Relaxed structures: Ba3SiO5

In Ba3SiO5, one Si atom in 4 was replaced by Li, Ag or Pt. All runs used one cell of 36 atoms, in which the atoms and the lattice relaxed.

Li substituting for Si in Ba3SiO5 (I4/mcm), 1 in 4, spin-polarized, relaxed in r2SCAN:
{"group": "P-42m", "cell": {"a": 7.222, "c": 11.585}, "sites": [["Ba", "2e", 0, 0.5, 0], ["Ba", "2f", 0, 0.5, 0.5], ["Ba", "4n", 0.1806, 0.1806, 0.2533], ["Ba", "4n", 0.3206, 0.3206, 0.7507], ["Li", "1d", 0.5, 0.5, 0], ["O", "4m", 0, 0.5, 0.2522], ["O", "4n", 0.1281, 0.1281, 0.5855], ["O", "4n", 0.1295, 0.1295, 0.9158], ["O", "4n", 0.3711, 0.3711, 0.4151], ["O", "4n", 0.3772, 0.3772, 0.1185], ["Si", "1a", 0, 0, 0], ["Si", "1b", 0.5, 0.5, 0.5], ["Si", "1c", 0, 0, 0.5]]}

Li substituting for Si in Ba3SiO5 (I4/mcm), 1 in 4, spin-polarized, relaxed in PBEsol:
{"group": "P-42m", "cell": {"a": 7.142, "c": 11.512}, "sites": [["Ba", "2e", 0, 0.5, 0], ["Ba", "2f", 0, 0.5, 0.5], ["Ba", "4n", 0.1806, 0.1806, 0.2529], ["Ba", "4n", 0.3216, 0.3216, 0.7512], ["Li", "1d", 0.5, 0.5, 0], ["O", "4m", 0, 0.5, 0.2518], ["O", "4n", 0.13, 0.13, 0.5865], ["O", "4n", 0.1315, 0.1315, 0.9149], ["O", "4n", 0.3692, 0.3692, 0.4141], ["O", "4n", 0.3754, 0.3754, 0.1189], ["Si", "1a", 0, 0, 0], ["Si", "1b", 0.5, 0.5, 0.5], ["Si", "1c", 0, 0, 0.5]]}

Ag substituting for Si in Ba3SiO5 (I4/mcm), 1 in 4, spin-polarized, relaxed in r2SCAN:
36
Lattice="-7.289 0.0617 -0.0005 0.0617 -7.2775 0.0002 0.0008 -0.0003 11.6581" pbc="T T T"
O -6.03 -4.29 1.537
O -1.216 -2.919 1.537
O -2.597 -6.378 1.928
O -4.651 -0.83 1.928
Ba 0.051 -7.274 2.899
Si -3.593 -7.243 2.922
Ba -3.624 -3.605 2.886
Ag 0.021 -3.636 2.933
O -4.489 -6.278 3.913
O -2.757 -0.931 3.912
O -1.307 -4.187 4.311
O -5.941 -3.024 4.311
O 0.052 -7.274 5.584
Ba -2.311 -5.903 5.87
Ba -5.914 -4.965 5.933
Ba -1.332 -2.245 5.933
Ba -4.936 -1.307 5.869
O -3.623 -3.605 6.163
O -4.585 -6.388 7.781
O -0.838 -4.633 7.757
O -6.408 -2.576 7.757
O -2.661 -0.822 7.781
Si 0.021 -3.636 8.74
Ba 0.052 -7.275 8.802
Si -3.592 -7.244 8.768
Ba -3.623 -3.604 8.798
O -6.298 -4.468 9.726
O -0.948 -2.742 9.727
O -2.717 -6.276 9.762
O -4.529 -0.933 9.762
O 0.052 -7.274 11.609
Ba -4.904 -5.901 11.617
Ba -1.278 -4.959 11.604
O -3.624 -3.605 11.553
Ba -5.968 -2.251 11.604
Ba -2.343 -1.309 11.618

Ag substituting for Si in Ba3SiO5 (I4/mcm), 1 in 4, spin-polarized, relaxed in PBEsol:
36
Lattice="-7.2068 0.0558 -0.0002 0.0558 -7.1946 -0.0004 0.0003 0.0006 11.6024" pbc="T T T"
O -5.961 -4.255 1.526
O -1.213 -2.883 1.526
O -2.554 -6.299 1.908
O -4.618 -0.831 1.908
Si -3.558 -7.163 2.908
Ba 0.049 -7.183 2.903
Ba -3.585 -3.568 2.869
Ag 0.018 -3.593 2.92
O -4.452 -6.188 3.903
O -2.721 -0.943 3.904
O -1.309 -4.141 4.293
O -5.861 -2.993 4.293
O 0.046 -7.19 5.518
Ba -2.293 -5.834 5.842
Ba -4.879 -1.298 5.841
Ba -5.856 -4.913 5.905
Ba -1.315 -2.218 5.902
O -3.586 -3.566 6.167
O -4.566 -6.322 7.732
O -0.834 -4.603 7.713
O -6.338 -2.527 7.711
O -2.605 -0.812 7.733
Si -3.558 -7.164 8.726
Si 0.018 -3.593 8.702
Ba 0.046 -7.192 8.765
Ba -3.585 -3.565 8.758
O -2.692 -6.184 9.728
O -6.212 -4.427 9.696
O -0.957 -2.703 9.698
O -4.478 -0.95 9.729
O 0.046 -7.192 11.515
O -3.585 -3.566 11.482
Ba -4.85 -5.836 11.563
Ba -1.269 -4.901 11.551
Ba -5.901 -2.231 11.553
Ba -2.32 -1.296 11.565

Ag substituting for Si in Ba3SiO5 (I4/mcm), 1 in 4, spin-polarized, relaxed in r2SCAN+D3(BJ)-ATM:
36
Lattice="-7.2583 0.0583 -0.0005 0.0583 -7.2452 0.0002 0.0009 -0.0003 11.633" pbc="T T T"
O -5.998 -4.276 1.536
O -1.219 -2.901 1.536
O -2.599 -6.334 1.922
O -4.622 -0.846 1.922
Si -3.581 -7.213 2.914
Ba -3.61 -3.59 2.885
Ag 0.02 -3.62 2.926
Ba -0.01 0 2.888
O -4.492 -6.261 3.904
O -2.728 -0.92 3.903
O -1.298 -4.188 4.303
O -5.922 -2.992 4.304
O 0.049 -7.242 5.608
Ba -2.309 -5.887 5.858
Ba -5.897 -4.939 5.917
Ba -1.321 -2.242 5.917
Ba -4.91 -1.294 5.858
O -3.609 -3.59 6.127
O -0.855 -4.603 7.739
O -6.364 -2.578 7.739
O -4.556 -6.339 7.762
O -2.662 -0.841 7.762
Si -3.58 -7.213 8.748
Si 0.019 -3.62 8.722
Ba 0.048 -7.242 8.778
Ba -3.61 -3.59 8.769
O -2.686 -6.263 9.74
O -6.284 -4.47 9.706
O -0.936 -2.712 9.706
O -4.533 -0.918 9.739
O -3.611 -3.591 11.502
O 0.049 -7.242 11.62
Ba -4.88 -5.88 11.592
Ba -1.273 -4.935 11.58
Ba -5.947 -2.246 11.578
Ba -2.339 -1.302 11.593

Pt substituting for Si in Ba3SiO5 (I4/mcm), 1 in 4, spin-polarized, relaxed in r2SCAN:
36
Lattice="-7.3414 0.0449 -0.0002 0.045 -7.2824 -0.0004 0.0003 0.0006 11.6556" pbc="T T T"
O -6.141 -4.234 1.545
O -1.166 -3.006 1.545
O -2.607 -6.421 1.934
O -4.699 -0.817 1.934
Ba -3.654 -3.618 2.82
Ba 0.042 -7.279 2.925
Si -3.676 0.023 2.926
Pt 0.018 -3.641 2.953
O -4.489 -6.256 3.91
O -2.82 -0.98 3.912
O -1.337 -4.084 4.223
O -5.971 -3.152 4.224
O 0.04 -7.281 5.469
Ba -2.346 -5.879 5.872
Ba -4.96 -1.358 5.873
Ba -5.941 -5.018 5.975
Ba -1.365 -2.218 5.974
O -3.653 -3.618 6.213
O -0.814 -4.663 7.743
O -6.493 -2.573 7.743
O -4.665 -6.464 7.762
O -2.641 -0.773 7.762
Si 0.017 -3.641 8.728
Ba -3.653 -3.618 8.808
Si -3.676 0.023 8.754
Ba -0.005 0 8.813
O -2.808 -6.249 9.745
O -6.329 -4.463 9.709
O -0.978 -2.774 9.71
O -4.498 -0.989 9.746
O -0.005 0 11.494
Ba -4.944 -5.903 11.611
Ba -1.309 -4.998 11.56
O -3.654 -3.619 11.629
Ba -5.997 -2.239 11.559
Ba -2.362 -1.334 11.612

Pt substituting for Si in Ba3SiO5 (I4/mcm), 1 in 4, spin-polarized, relaxed in PBEsol:
36
Lattice="-7.2622 0.0474 0.0001 0.0474 -7.2115 -0.0003 -0.0001 0.0005 11.5913" pbc="T T T"
O -3.612 -3.582 0.002
O -6.06 -4.181 1.522
O -1.167 -2.986 1.523
O -2.548 -6.363 1.914
O -4.677 -0.801 1.913
Ba -3.613 -3.582 2.794
Ba 0.046 -7.209 2.91
Pt 0.018 -3.606 2.934
Si -3.636 0.024 2.911
O -4.433 -6.167 3.902
O -2.795 -0.997 3.904
O -1.338 -4.024 4.209
O -5.888 -3.139 4.208
O 0.042 -7.211 5.412
Ba -2.321 -5.814 5.837
Ba -4.905 -1.349 5.837
Ba -5.882 -4.974 5.937
Ba -1.344 -2.188 5.935
O -3.613 -3.582 6.214
O -4.646 -6.416 7.707
O -0.801 -4.644 7.69
O -6.425 -2.519 7.689
O -2.58 -0.748 7.707
Si 0.018 -3.605 8.68
Si -3.636 0.024 8.705
Ba -3.612 -3.581 8.769
Ba -0.005 0 8.762
O -2.789 -6.154 9.704
O -6.234 -4.415 9.669
O -0.99 -2.748 9.67
O -4.436 -1.01 9.705
O -0.005 0 11.4
Ba -4.893 -5.845 11.549
Ba -1.288 -4.953 11.5
Ba -5.937 -2.211 11.5
Ba -2.332 -1.318 11.551

Pt substituting for Si in Ba3SiO5 (I4/mcm), 1 in 4, spin-polarized, relaxed in r2SCAN+D3(BJ)-ATM:
36
Lattice="-7.3078 0.0402 -0.0001 0.0403 -7.2514 0 0.0002 0 11.6309" pbc="T T T"
O -6.11 -4.224 1.543
O -1.169 -2.988 1.543
O -2.606 -6.38 1.929
O -4.671 -0.831 1.929
Ba -3.639 -3.605 2.816
Pt 0.015 -3.626 2.948
Si -3.659 0.02 2.918
Ba -0.005 0 2.917
O -4.489 -6.24 3.903
O -2.789 -0.971 3.903
O -1.333 -4.085 4.215
O -5.945 -3.125 4.216
O -0.005 0 5.476
Ba -2.343 -5.866 5.859
Ba -4.934 -1.345 5.86
Ba -5.925 -4.994 5.96
Ba -1.352 -2.217 5.96
O -3.639 -3.606 6.181
O -4.638 -6.418 7.745
O -0.829 -4.637 7.727
O -6.449 -2.574 7.728
O -2.639 -0.794 7.744
Si 0.015 -3.626 8.711
Si -3.659 0.02 8.734
Ba -3.638 -3.605 8.781
Ba -0.005 0 8.796
O -2.777 -6.236 9.723
O -6.309 -4.464 9.691
O -0.969 -2.747 9.691
O -4.5 -0.976 9.723
Ba -1.302 -4.975 11.536
Ba -5.976 -2.236 11.535
O -0.005 0 11.494
Ba -4.919 -5.887 11.587
O -3.639 -3.606 11.59
Ba -2.358 -1.324 11.588
